Relaxed structures: ZnS

In ZnS, a fraction x of the S atoms was replaced by Se. Every composition used one cell of 12 atoms with 6 of these sites, and the atoms and the lattice relaxed.

Zn2SeS (Cm), relaxed in r2SCAN (our DFT code):
{"group": "Cm", "cell": {"a": 6.76, "b": 11.702, "c": 6.405, "beta": 90.0}, "sites": [["S", "2a", 0.1627, 0.5, 0.6256], ["S", "4b", 0.0019, 0.3352, 0.1248], ["Se", "2a", 0.4967, 0.5, 0.1253], ["Se", "4b", 0.1684, 0.1684, 0.6262], ["Zn", "2a", 0.1554, 0.5, 0.9923], ["Zn", "2a", 0.4881, 0.5, 0.5073], ["Zn", "4b", 0.0055, 0.3391, 0.4903], ["Zn", "4b", 0.1728, 0.1726, 0.009]]}

Zn2SeS (Cm), relaxed in PBEsol (our DFT code):
{"group": "Cm", "cell": {"a": 6.719, "b": 11.632, "c": 6.367, "beta": 90.0}, "sites": [["S", "2a", 0.1624, 0.5, 0.6258], ["S", "4b", 0.0021, 0.3352, 0.1247], ["Se", "2a", 0.4968, 0.5, 0.1252], ["Se", "4b", 0.1683, 0.1685, 0.6263], ["Zn", "2a", 0.1552, 0.5, 0.9921], ["Zn", "2a", 0.4877, 0.5, 0.5075], ["Zn", "4b", 0.0055, 0.3392, 0.49], ["Zn", "4b", 0.1731, 0.1727, 0.0094]]}

Zn2SeS (Cm), relaxed in r2SCAN+D3(BJ) (our DFT code):
{"group": "Cm", "cell": {"a": 6.723, "b": 11.637, "c": 6.373, "beta": 90.0}, "sites": [["S", "2a", 0.1626, 0.5, 0.6258], ["S", "4b", 0.0019, 0.3352, 0.1248], ["Se", "2a", 0.4967, 0.5, 0.1254], ["Se", "4b", 0.1684, 0.1685, 0.6264], ["Zn", "2a", 0.1553, 0.5, 0.9921], ["Zn", "2a", 0.488, 0.5, 0.5073], ["Zn", "4b", 0.0055, 0.3391, 0.4901], ["Zn", "4b", 0.1729, 0.1726, 0.0091]]}

Zn2SeS (Cm), relaxed in PBEsol+D3 (SIESTA):
{"group": "Cm", "cell": {"a": 6.712, "b": 11.61, "c": 6.344, "beta": 90.02}, "sites": [["S", "2a", 0.3376, 0, 0.6261], ["S", "4b", 0.4981, 0.1646, 0.1241], ["Se", "2a", 0.004, 0, 0.1244], ["Se", "4b", 0.3311, 0.3313, 0.626], ["Zn", "2a", 0.0132, 0, 0.5088], ["Zn", "2a", 0.3464, 0, 0.9922], ["Zn", "4b", 0.3265, 0.3267, 0.0106], ["Zn", "4b", 0.4937, 0.1601, 0.4891]]}

Zn6Se5S (P31m), relaxed in r2SCAN+D3(BJ) (our DFT code):
{"group": "P31m", "cell": {"a": 6.832, "c": 6.482}, "sites": [["S", "1a", 0, 0, 0.6247], ["Se", "2b", "1/3", "2/3", 0.6252], ["Se", "3c", 0, 0.3296, 0.1263], ["Zn", "1a", 0, 0, 0.9844], ["Zn", "2b", "1/3", "2/3", 0.0014], ["Zn", "3c", 0, 0.3218, 0.5033]]}

ZnSe (P63mc), relaxed in PBEsol+D3 (SIESTA):
{"group": "P6_3mc", "cell": {"a": 3.979, "c": 6.509}, "sites": [["Se", "2b", "1/3", "2/3", 0.1251], ["Zn", "2b", "1/3", "2/3", 0.5001]]}
